Cu2Au2Sn (P3m1)

This crystal was derived from In2Au2Sn (P3m1; itself made from Au3In2 by substitution) by replacing In by Cu.

How was it computed?
Structure relaxed by r2SCAN in the program VASP. Relaxed separately: PBEsol (VASP), the machine-learned potential PET-MAD-S 1.6 and MS0 (VASP).

Computing times, on virtual CPUs of a shared AMD EPYC server
Method | k-points | One run
r2SCAN (VASP) | 10×10×5 | 5.4 min on 2 CPUs
PBEsol (VASP) | 10×10×5 | 2 min on 1 CPU
MS0 (VASP) | 10×10×5 | 2.9 min on 4 CPUs
PET-MAD-S 1.6 | n/a | under 1 s on 1 CPU
One run is the wall time to compute the 5-atom cell from scratch, at fixed geometry with those k-points, plus any analysis of its bands, orbitals and charges, which differs between methods.

An atom moved by 1.3 Å as the cell relaxed, so its bonds may not be those that it was built with. The cell's proportions changed by 28% as it relaxed. In a related crystal, the density of states at E_F still moved on a denser k-mesh. MS0 is the first meta-GGA “made simple”. The density of states is a broadened average over interpolated bands, and can be 20% or more from the value at the Fermi level itself.

Where are the atoms?
The crystal is trigonal (P3m1). Its primitive cell in extended XYZ format, in Å:
5
Lattice="4.3242 0 0 -2.1621 3.7449 0 0 0 5.3144" pbc="T T T"
Cu 0 0 0.678
Cu 2.162 1.248 4.548
Sn 0 0 3.33
Au 2.162 1.248 1.897
Au 0 2.497 0.176

What does the calculation predict?
Formation energy (eV/atom): r2SCAN gives −0.039, PBEsol gives −0.062, PET-MAD-S 1.6 gives −0.001
Volume per atom (Å³): r2SCAN gives 17.21, PBEsol gives 16.85, PET-MAD-S 1.6 gives 17.38, MS0 gives 16.59
Density of states at E_F (states/eV per atom): r2SCAN gives 0.35, PBEsol gives 0.36, MS0 gives 0.35

It has no band gap in r2SCAN.

What is known of its stability?
At 0 K, PET-MAD-S 1.6 finds almost no stiffness against one strain.